Relaxed structures: Bi3Sb3Se2Te7

In Bi3Sb3Se2Te7, one Se atom in 6 (next to 1 Bi and 2 Sb) was replaced by P, S or As. All runs used one cell of 45 atoms, in which the atoms and the lattice relaxed.

Bi3Sb3Se2Te7 (Cm), relaxed in r2SCAN+D3(BJ):
{"group": "Cm", "cell": {"a": 22.234, "b": 4.277, "c": 10.669, "beta": 103.73}, "sites": [["Bi", "2a", 0.1344, 0, 0.1982], ["Bi", "2a", 0.3034, 0.5, 0.1971], ["Bi", "2a", 0.3699, 0.5, 0.799], ["Sb", "2a", 0.0308, 0.5, 0.8072], ["Sb", "2a", 0.1979, 0, 0.8034], ["Sb", "2a", 0.4641, 0, 0.194], ["Se", "2a", 0.4126, 0, 0.6572], ["Se", "2a", 0.4296, 0.5, 0.336], ["Te", "2a", 0.0666, 0, 0.6447], ["Te", "2a", 0.0906, 0.5, 0.3616], ["Te", "2a", 0.167, 0.5, 0.9994], ["Te", "2a", 0.2329, 0.5, 0.639], ["Te", "2a", 0.2684, 0, 0.3686], ["Te", "2a", 0.3322, 0, 0.9886], ["Te", "2a", 0.4996, 0.5, 0.0058]]}

Bi3Sb3Se2Te7 (Cm), relaxed in rVV10:
{"group": "Cm", "cell": {"a": 22.778, "b": 4.38, "c": 10.565, "beta": 104.13}, "sites": [["Bi", "2a", 0.135, 0, 0.2027], ["Bi", "2a", 0.3044, 0.5, 0.2018], ["Bi", "2a", 0.3698, 0.5, 0.7925], ["Sb", "2a", 0.0298, 0.5, 0.8013], ["Sb", "2a", 0.1976, 0, 0.7983], ["Sb", "2a", 0.4644, 0, 0.2021], ["Se", "2a", 0.4111, 0, 0.6453], ["Se", "2a", 0.4298, 0.5, 0.3484], ["Te", "2a", 0.0653, 0, 0.6351], ["Te", "2a", 0.0922, 0.5, 0.3711], ["Te", "2a", 0.167, 0.5, 0.9994], ["Te", "2a", 0.233, 0.5, 0.6299], ["Te", "2a", 0.2692, 0, 0.3769], ["Te", "2a", 0.3322, 0, 0.9873], ["Te", "2a", 0.4993, 0.5, 0.0079]]}

Bi3Sb3Se2Te7 (Cm), relaxed in HSE06+D3(BJ):
{"group": "Cm", "cell": {"a": 21.906, "b": 4.214, "c": 10.171, "beta": 104.05}, "sites": [["Bi", "2a", 0.1351, 0, 0.2038], ["Bi", "2a", 0.3041, 0.5, 0.2023], ["Bi", "2a", 0.3696, 0.5, 0.7903], ["Sb", "2a", 0.0303, 0.5, 0.802], ["Sb", "2a", 0.1974, 0, 0.7975], ["Sb", "2a", 0.4642, 0, 0.202], ["Se", "2a", 0.4116, 0, 0.6413], ["Se", "2a", 0.4306, 0.5, 0.3514], ["Te", "2a", 0.0654, 0, 0.6329], ["Te", "2a", 0.0919, 0.5, 0.3751], ["Te", "2a", 0.1669, 0.5, 0.9987], ["Te", "2a", 0.2319, 0.5, 0.6261], ["Te", "2a", 0.2694, 0, 0.3818], ["Te", "2a", 0.3321, 0, 0.9872], ["Te", "2a", 0.4994, 0.5, 0.0076]]}

P substituting for Se (next to 1 Bi and 2 Sb) in Bi3Sb3Se2Te7 (Cm), 1 in 6, relaxed in r2SCAN+D3(BJ):
45
Lattice="2.4984 0 -10.3318 0 12.7691 0 11.071 6.3845 -0.0437" pbc="T T T"
Te 13.544 6.394 -10.346
Te 2.496 8.513 -10.299
Te 13.544 10.631 -10.346
Sb 12.301 8.513 -8.4
Bi 4.98 4.26 -8.303
Bi 8.745 6.368 -8.306
Bi 4.987 8.513 -8.303
Bi 8.745 10.658 -8.306
Bi 4.98 12.765 -8.303
Sb 12.227 12.921 -8.249
Bi 8.859 14.897 -8.193
Sb 12.227 16.873 -8.249
Se 11.174 6.329 -6.867
Se 11.174 10.697 -6.867
P 11.202 14.897 -6.828
Te 3.599 2.128 -6.606
Te 3.601 6.396 -6.571
Te 3.601 10.63 -6.571
Te 7.517 4.262 -6.506
Te 7.527 8.513 -6.523
Te 7.517 12.763 -6.506
Te 6.05 6.385 -3.8
Te 6.05 10.64 -3.8
Te 6.059 14.897 -3.774
Te 2.358 4.248 -3.709
Te 2.35 8.513 -3.746
Te 2.358 12.777 -3.709
Se 9.98 8.513 -3.597
Se 9.987 12.77 -3.623
Se 9.987 17.025 -3.623
Sb 4.856 4.248 -2.066
Bi 8.696 6.394 -2.136
Sb 4.864 8.513 -2.102
Bi 8.696 10.631 -2.136
Sb 4.856 12.777 -2.066
Bi 8.699 14.897 -2.101
Sb 1.17 6.37 -2.041
Sb 1.17 10.656 -2.041
Sb 1.161 2.128 -1.892
Te 7.365 8.513 -0.158
Te 3.695 2.128 -0.05
Te 7.374 4.248 -0.143
Te 7.374 12.777 -0.143
Te 3.7 6.388 -0.035
Te 3.7 10.637 -0.035

P substituting for Se (next to 1 Bi and 2 Sb) in Bi3Sb3Se2Te7 (Cm), 1 in 6, relaxed in rVV10:
45
Lattice="2.5574 0 -10.2685 0 13.0772 0 11.3331 6.5386 -0.0433" pbc="T T T"
Te 13.859 6.555 -10.276
Te 13.859 10.882 -10.276
Te 13.873 15.257 -10.253
Sb 12.572 8.718 -8.259
Bi 5.1 4.361 -8.214
Bi 8.961 6.525 -8.218
Bi 5.112 8.718 -8.213
Bi 8.961 10.911 -8.218
Bi 5.1 13.076 -8.214
Sb 12.51 13.24 -8.125
Bi 9.079 15.257 -8.098
Sb 12.51 17.273 -8.125
Se 11.417 6.503 -6.711
Se 11.417 10.933 -6.711
P 11.455 15.257 -6.677
Te 3.701 2.18 -6.48
Te 3.703 6.549 -6.453
Te 3.703 10.887 -6.453
Te 7.698 4.365 -6.401
Te 7.708 8.718 -6.416
Te 7.698 13.071 -6.401
Te 6.216 6.54 -3.85
Te 6.216 10.896 -3.85
Te 2.405 4.353 -3.77
Te 2.394 8.718 -3.808
Te 2.405 13.083 -3.77
Te 6.222 15.257 -3.83
Se 10.207 8.718 -3.676
Se 10.21 13.077 -3.706
Se 10.21 17.437 -3.706
Bi 8.911 6.549 -2.179
Bi 8.911 10.887 -2.179
Sb 4.979 4.352 -2.1
Sb 1.188 6.518 -2.084
Sb 4.977 8.718 -2.132
Sb 1.188 10.918 -2.084
Sb 4.979 13.085 -2.1
Bi 8.91 15.257 -2.148
Sb 1.18 2.18 -1.917
Te 7.55 4.352 -0.157
Te 7.544 8.718 -0.165
Te 7.55 13.084 -0.157
Te 3.781 2.18 -0.046
Te 3.787 6.542 -0.034
Te 3.787 10.894 -0.034

P substituting for Se (next to 1 Bi and 2 Sb) in Bi3Sb3Se2Te7 (Cm), 1 in 6, relaxed in HSE06+D3(BJ):
45
Lattice="2.4578 0 -9.8778 0 12.5681 0 10.8959 6.284 -0.0406" pbc="T T T"
Te 13.319 6.281 -9.871
Te 13.319 10.477 -9.871
Te 13.339 14.663 -9.866
Bi 4.901 4.19 -7.893
Bi 8.609 6.272 -7.9
Bi 4.91 8.379 -7.876
Sb 12.087 8.379 -7.949
Bi 8.609 10.485 -7.9
Bi 4.901 12.567 -7.893
Sb 12.022 12.72 -7.808
Bi 8.716 14.663 -7.789
Sb 12.022 16.606 -7.808
Se 10.993 6.251 -6.43
Se 10.993 10.507 -6.43
P 11.009 14.663 -6.382
Te 3.545 2.095 -6.185
Te 3.549 6.291 -6.161
Te 3.549 10.467 -6.161
Te 7.394 4.194 -6.109
Te 7.408 8.379 -6.121
Te 7.394 12.563 -6.109
Te 5.964 6.283 -3.741
Te 2.301 8.379 -3.694
Te 5.964 10.474 -3.741
Te 5.966 14.663 -3.724
Te 2.315 4.177 -3.649
Se 9.84 8.379 -3.583
Te 2.315 12.58 -3.649
Se 9.835 12.57 -3.616
Se 9.835 16.755 -3.616
Bi 8.573 6.289 -2.117
Sb 4.775 8.379 -2.066
Bi 8.573 10.468 -2.117
Bi 8.571 14.663 -2.095
Sb 4.783 4.184 -2.024
Sb 1.143 6.269 -1.998
Sb 1.143 10.488 -1.998
Sb 4.783 12.574 -2.024
Sb 1.138 2.095 -1.854
Te 7.253 8.379 -0.164
Te 7.264 4.182 -0.15
Te 7.264 12.576 -0.15
Te 3.64 6.288 -0.043
Te 3.64 10.469 -0.043
Te 3.651 14.663 -0.044

S substituting for Se (next to 1 Bi and 2 Sb) in Bi3Sb3Se2Te7 (Cm), 1 in 6, relaxed in r2SCAN+D3(BJ):
45
Lattice="2.5014 0 -10.3713 0 12.8152 0 11.1029 6.4076 -0.0386" pbc="T T T"
Te 6.225 14.951 -10.364
Te 13.588 14.951 -10.35
Te 13.577 10.689 -10.335
Te 13.577 19.213 -10.335
Sb 12.314 8.543 -8.381
Sb 12.309 12.857 -8.399
Sb 12.309 17.045 -8.399
Bi 4.993 4.276 -8.317
Bi 8.753 6.407 -8.338
Bi 4.997 8.543 -8.311
Bi 8.753 10.68 -8.338
Bi 4.993 12.811 -8.317
Bi 8.778 14.951 -8.348
S 11.219 14.951 -7.095
Se 11.198 6.401 -6.912
Se 11.198 10.686 -6.912
Te 3.609 2.136 -6.622
Te 7.554 4.267 -6.56
Te 3.598 6.418 -6.621
Te 7.542 8.543 -6.555
Te 3.598 10.669 -6.621
Te 7.554 12.82 -6.56
Te 6.07 6.404 -3.762
Te 6.07 10.683 -3.762
Te 6.069 14.951 -3.761
Te 2.362 4.265 -3.692
Te 2.355 8.543 -3.7
Te 2.362 12.822 -3.692
Se 10.028 8.543 -3.583
Se 10.018 12.814 -3.592
Se 10.018 17.088 -3.592
Bi 8.716 6.408 -2.109
Sb 4.878 8.543 -2.056
Bi 8.716 10.679 -2.109
Bi 8.718 14.951 -2.121
Sb 1.163 2.136 -1.991
Sb 4.883 4.274 -2.05
Sb 1.168 6.403 -2.006
Sb 1.168 10.684 -2.006
Sb 4.883 12.813 -2.05
Te 7.402 4.274 -0.147
Te 7.401 8.543 -0.145
Te 7.402 12.813 -0.147
Te 3.707 6.408 -0.018
Te 3.707 10.679 -0.018

S substituting for Se (next to 1 Bi and 2 Sb) in Bi3Sb3Se2Te7 (Cm), 1 in 6, relaxed in rVV10:
45
Lattice="2.557 0 -10.2585 0 13.1198 0 11.372 6.5599 -0.0329" pbc="T T T"
Te 13.887 6.55 -10.193
Te 13.887 10.943 -10.193
Te 6.374 15.306 -10.246
Te 13.901 15.306 -10.214
Bi 5.114 4.377 -8.179
Bi 8.969 6.559 -8.198
Bi 5.115 8.747 -8.173
Sb 12.598 8.747 -8.206
Bi 8.969 10.934 -8.198
Bi 5.114 13.116 -8.179
Sb 12.587 13.163 -8.22
Bi 9.001 15.306 -8.203
Sb 12.587 17.45 -8.22
S 11.463 15.306 -6.9
Se 11.442 6.548 -6.708
Se 11.442 10.945 -6.708
Te 3.707 2.187 -6.455
Te 3.695 6.569 -6.452
Te 3.695 10.924 -6.452
Te 7.733 4.368 -6.401
Te 7.721 8.747 -6.398
Te 7.733 13.125 -6.401
Te 6.241 6.557 -3.811
Te 2.398 8.747 -3.759
Te 6.241 10.936 -3.811
Te 6.24 15.306 -3.809
Te 2.411 4.367 -3.747
Se 10.265 8.747 -3.659
Te 2.411 13.127 -3.747
Se 10.255 13.119 -3.667
Se 10.255 17.493 -3.667
Bi 8.942 15.306 -2.158
Sb 5.005 4.375 -2.077
Bi 8.94 6.56 -2.148
Sb 4.999 8.747 -2.086
Bi 8.94 10.933 -2.148
Sb 5.005 13.118 -2.077
Sb 1.182 2.187 -2.028
Sb 1.186 6.557 -2.045
Sb 1.186 10.936 -2.045
Te 7.586 4.376 -0.154
Te 7.583 8.747 -0.154
Te 7.586 13.117 -0.154
Te 3.797 6.56 -0.014
Te 3.797 10.933 -0.014

S substituting for Se (next to 1 Bi and 2 Sb) in Bi3Sb3Se2Te7 (Cm), 1 in 6, relaxed in HSE06+D3(BJ):
45
Lattice="2.4527 0 -9.8794 0 12.6233 0 10.936 6.3116 -0.025" pbc="T T T"
Te 6.12 14.727 -9.876
Te 13.349 6.302 -9.813
Te 13.349 10.529 -9.813
Te 13.363 14.727 -9.829
Bi 4.909 4.212 -7.865
Bi 8.614 6.312 -7.886
Bi 4.914 8.416 -7.861
Sb 12.104 8.416 -7.896
Bi 8.614 10.519 -7.886
Bi 4.909 12.619 -7.865
Sb 12.1 12.662 -7.911
Bi 8.642 14.727 -7.889
Sb 12.1 16.792 -7.911
S 11.028 14.727 -6.604
Se 11.008 6.305 -6.423
Se 11.008 10.526 -6.423
Te 3.543 2.104 -6.174
Te 3.534 6.32 -6.172
Te 3.534 10.511 -6.172
Te 7.422 4.204 -6.114
Te 7.413 8.416 -6.11
Te 7.422 12.627 -6.114
Te 5.985 6.308 -3.705
Te 5.985 10.523 -3.705
Te 5.985 14.727 -3.703
Te 2.326 4.201 -3.63
Te 2.311 8.416 -3.64
Se 9.887 8.416 -3.559
Te 2.326 12.63 -3.63
Se 9.881 12.625 -3.568
Se 9.881 16.829 -3.568
Bi 8.599 6.311 -2.087
Bi 8.599 10.52 -2.087
Bi 8.601 14.727 -2.095
Sb 4.812 4.208 -2.006
Sb 1.151 6.307 -1.96
Sb 4.804 8.416 -2.017
Sb 1.151 10.524 -1.96
Sb 4.812 12.623 -2.006
Sb 1.147 2.104 -1.946
Te 7.294 4.209 -0.145
Te 7.291 8.416 -0.146
Te 7.294 12.622 -0.145
Te 3.651 6.312 -0.019
Te 3.651 10.519 -0.019

As substituting for Se (next to 1 Bi and 2 Sb) in Bi3Sb3Se2Te7 (Cm), 1 in 6, relaxed in r2SCAN+D3(BJ):
45
Lattice="2.4971 0 -10.3267 0 12.7849 0 11.0855 6.3924 -0.0382" pbc="T T T"
Te 13.56 6.405 -10.346
Te 13.56 10.641 -10.346
Te 13.569 14.916 -10.323
Sb 12.314 8.523 -8.392
Bi 4.979 4.262 -8.305
Bi 8.746 6.376 -8.31
Bi 4.983 8.523 -8.309
Bi 8.746 10.67 -8.31
Bi 4.979 12.784 -8.305
Sb 12.253 12.892 -8.235
Bi 8.83 14.916 -8.188
Sb 12.253 16.939 -8.235
Se 11.184 6.358 -6.862
Se 11.184 10.689 -6.862
As 11.202 14.916 -6.696
Te 3.598 2.131 -6.604
Te 3.612 6.393 -6.573
Te 3.612 10.653 -6.573
Te 7.508 4.271 -6.508
Te 7.53 8.523 -6.53
Te 7.508 12.776 -6.508
Te 6.063 6.395 -3.795
Te 6.063 10.652 -3.795
Te 6.068 14.916 -3.772
Te 2.365 4.259 -3.704
Te 2.362 8.523 -3.739
Te 2.365 12.787 -3.704
Se 9.988 8.523 -3.593
Se 10.003 12.789 -3.616
Se 10.003 17.043 -3.616
Sb 4.866 4.252 -2.063
Bi 8.709 6.4 -2.134
Sb 4.881 8.523 -2.101
Bi 8.709 10.647 -2.134
Sb 4.866 12.794 -2.063
Bi 8.708 14.916 -2.09
Sb 1.17 6.382 -2.036
Sb 1.17 10.665 -2.036
Sb 1.163 2.131 -1.903
Te 7.377 8.523 -0.157
Te 3.693 2.131 -0.064
Te 7.388 4.253 -0.139
Te 7.388 12.794 -0.139
Te 3.707 6.397 -0.033
Te 3.707 10.65 -0.033

As substituting for Se (next to 1 Bi and 2 Sb) in Bi3Sb3Se2Te7 (Cm), 1 in 6, relaxed in rVV10:
45
Lattice="2.5535 0 -10.2575 0 13.0998 0 11.3488 6.5499 -0.0348" pbc="T T T"
Te 13.873 6.571 -10.268
Te 13.873 10.895 -10.268
Te 13.872 15.283 -10.224
Bi 5.096 4.366 -8.21
Bi 8.961 6.537 -8.214
Bi 5.106 8.733 -8.213
Sb 12.587 8.733 -8.244
Bi 8.961 10.93 -8.214
Bi 5.096 13.1 -8.21
Sb 12.537 13.209 -8.102
Bi 9.042 15.283 -8.095
Sb 12.537 17.357 -8.102
Se 11.426 6.531 -6.698
Se 11.426 10.935 -6.698
Te 3.698 2.183 -6.471
As 11.446 15.283 -6.529
Te 7.687 4.375 -6.399
Te 3.712 6.549 -6.45
Te 7.708 8.733 -6.416
Te 3.712 10.917 -6.45
Te 7.687 13.091 -6.399
Te 2.411 4.369 -3.763
Te 6.229 6.553 -3.842
Te 2.408 8.733 -3.794
Te 6.229 10.913 -3.842
Te 2.411 13.097 -3.763
Te 6.231 15.283 -3.824
Se 10.213 8.733 -3.672
Se 10.228 13.107 -3.697
Se 10.228 17.459 -3.697
Bi 8.925 6.559 -2.178
Bi 8.925 10.908 -2.178
Sb 4.99 4.357 -2.094
Sb 1.187 6.536 -2.075
Sb 5.002 8.733 -2.124
Sb 1.187 10.931 -2.075
Sb 4.99 13.109 -2.094
Bi 8.921 15.283 -2.134
Sb 1.181 2.183 -1.932
Te 7.566 4.359 -0.151
Te 7.56 8.733 -0.165
Te 7.566 13.107 -0.151
Te 3.775 2.183 -0.062
Te 3.794 6.554 -0.031
Te 3.794 10.912 -0.031

As substituting for Se (next to 1 Bi and 2 Sb) in Bi3Sb3Se2Te7 (Cm), 1 in 6, relaxed in HSE06+D3(BJ):
45
Lattice="2.4609 0 -9.8676 0 12.5761 0 10.9242 6.2881 -0.0367" pbc="T T T"
Te 13.351 6.289 -9.865
Te 13.351 10.479 -9.865
Te 13.359 14.672 -9.847
Bi 4.905 4.19 -7.889
Bi 8.623 6.277 -7.899
Bi 4.908 8.384 -7.878
Sb 12.121 8.384 -7.945
Bi 8.623 10.491 -7.899
Bi 4.905 12.578 -7.889
Sb 12.056 12.686 -7.787
Bi 8.699 14.672 -7.79
Sb 12.056 16.659 -7.787
Se 11.015 6.267 -6.421
Se 11.015 10.501 -6.421
Te 3.549 2.096 -6.179
Te 3.561 6.286 -6.158
Te 3.561 10.483 -6.158
As 11.012 14.672 -6.24
Te 7.396 4.2 -6.111
Te 7.418 8.384 -6.125
Te 7.396 12.569 -6.111
Te 5.987 6.29 -3.735
Te 2.327 8.384 -3.677
Te 5.987 10.478 -3.735
Te 5.986 14.672 -3.723
Te 2.325 4.187 -3.643
Se 9.866 8.384 -3.581
Te 2.325 12.582 -3.643
Se 9.866 12.582 -3.61
Se 9.866 16.762 -3.61
Bi 8.599 6.292 -2.117
Sb 4.808 8.384 -2.054
Bi 8.599 10.476 -2.117
Bi 8.592 14.672 -2.089
Sb 4.801 4.186 -2.023
Sb 1.146 6.28 -1.989
Sb 1.146 10.488 -1.989
Sb 4.801 12.582 -2.023
Sb 1.142 2.096 -1.864
Te 7.281 8.384 -0.165
Te 3.652 2.096 -0.058
Te 7.288 4.185 -0.15
Te 7.288 12.583 -0.15
Te 3.652 6.292 -0.043
Te 3.652 10.476 -0.043
